Computed properties of CsHgMoS4 (F-43m)

CsHgMoS4 was derived from CsLiMoO4 (F-43m) by replacing O by S, then replacing Li by Hg.

Method
Structure relaxed by r2SCAN in our DFT code. Relaxed separately: PBEsol (our DFT code) and the machine-learned potential PET-OMat-S.

Computing times, on virtual CPUs of a shared Intel Xeon (Granite Rapids) server
Method | k-points | One run
r2SCAN (our DFT code) | 6×6×6 | 89 s on 1 CPU
r2SCAN (VASP) | 6×6×6 | not given
PBEsol (our DFT code) | 6×6×6 | 65 s on 1 CPU
SCAN (VASP) | 6×6×6 | not given
PET-OMat-S | n/a | under 1 s on 1 CPU
One run is the wall time to compute the 7-atom cell from scratch, at fixed geometry with those k-points, plus any analysis of its bands, orbitals and charges, which differs between methods.

A machine-learned potential finds that this structure, once disturbed, distorts and gains at least 184 meV per atom. The density of states is a broadened average over interpolated bands, and can be 20% or more from the value at the Fermi level itself. The formation energy's elemental references include the S8 molecule.

Structure
data_CsHgMoS4
_symmetry_space_group_name_H-M 'F-43m'
_symmetry_Int_Tables_number 216
_cell_length_a 11.081
_cell_length_b 11.081
_cell_length_c 11.081
_cell_angle_alpha 90
_cell_angle_beta 90
_cell_angle_gamma 90
loop_
_atom_site_label
_atom_site_fract_x
_atom_site_fract_y
_atom_site_fract_z
Hg1 0 0 0.5
S1 0.1358 0.1358 0.3642
Mo1 0.25 0.25 0.25
Cs1 0.25 0.25 0.75

Properties
Method | Formation energy (eV/atom) | Volume per atom (Å³) | Density of states at E_F (states/eV per atom) | Highest phonon at Γ (cm⁻¹)
r2SCAN | −0.464 | 48.59 | 0.57 | n/a
PBEsol | −0.327 | 47.33 | 0.59 | 455
PET-OMat-S | −0.383 | 51.88 | n/a | 442

It has no band gap in r2SCAN, and the states at the Fermi level are mainly Hg s and Mo d.

Stability
At 0 K, PBEsol finds it unstable, with imaginary vibration at the zone centre (down to 98i cm⁻¹).